Crystal record: HfNiC2 (P4/nmm)

HfNiC2 was built from ScNiC2 (P4/nmm) by replacing Sc by Hf.

Structure relaxed by r2SCAN in our DFT code. Relaxed separately: the hybrid HSE06 (our DFT code) and PBEsol (our DFT code).

Computing times, on virtual CPUs of a shared AMD EPYC server
Method | k-points | One run
r2SCAN (our DFT code) | 12×12×6 | 77 s on 1 CPU
r2SCAN (VASP) | 12×12×6 | not given
PBEsol (our DFT code) | 12×12×6 | 50 s on 1 CPU
r2SCAN (our DFT code, second run) | 12×12×6 | 44 s on 1 CPU
HSE06 (our DFT code) | 11×11×6 | 46 s on 8 CPUs
PBEsol+DMFT (w2dynamics) | 14×14×6 | not given
One run is the wall time to compute the 8-atom cell from scratch, at fixed geometry with those k-points, plus any analysis of its bands, orbitals and charges, which differs between methods. DMFT's k-points and times are for primitive cells, which can have fewer atoms, and one run covers its bands and all the iterations of its loop.

The properties listed below are for a state with no moment on Ni. The formation energy's elemental references include diamond-cubic C. HSE06 tends to make a metal's bands too wide and its moments too large, so a GGA is often nearer to measurement. The density of states is a broadened average over interpolated bands, and can be 20% or more from the value at the Fermi level itself.

Property | Method and value
Formation energy (eV/atom) | r2SCAN gives −0.356, HSE06 gives −0.284, PBEsol gives −0.336
Volume per atom (Å³) | r2SCAN gives 10.04, HSE06 gives 9.99, PBEsol gives 9.88
Bulk modulus (GPa) | r2SCAN gives 248, HSE06 gives 250, PBEsol gives 255
Density of states at E_F (states/eV per atom) | r2SCAN gives 0.27, HSE06 gives 0.19, PBEsol gives 0.27
Shear modulus (GPa) | r2SCAN gives 119, HSE06 gives 118, PBEsol gives 126

It has no band gap in r2SCAN, and the states at the Fermi level are mainly Ni d and Hf d. It has none in HSE06 either. Dynamical mean-field theory (PBEsol+DMFT in w2dynamics; U = 8.5 eV and J = 0.93 eV on Ni d) describes the paramagnet at 600 K. Such results depend on U and J. The paramagnet is a Fermi liquid. It has a mass enhancement of 1.1 and no large unscreened d moment.

At 0 K, PBEsol finds no imaginary vibration at the zone centre.

The crystal is tetragonal (P4/nmm). Its primitive cell in JSON:
{"lattice_angstrom": [[3.3365, 0.0, 0.0], [0.0, 3.3365, 0.0], [0.0, 0.0, 7.2138]], "species": ["C", "C", "C", "C", "Hf", "Hf", "Ni", "Ni"], "fractional": [[0.5, 0.0, 0.6398], [0.0, 0.5, 0.3602], [0.5, 0.0, 0.8359], [0.0, 0.5, 0.1641], [0.5, 0.0, 0.3386], [0.0, 0.5, 0.6614], [0.0, 0.0, 0.0], [0.5, 0.5, 0.0]]}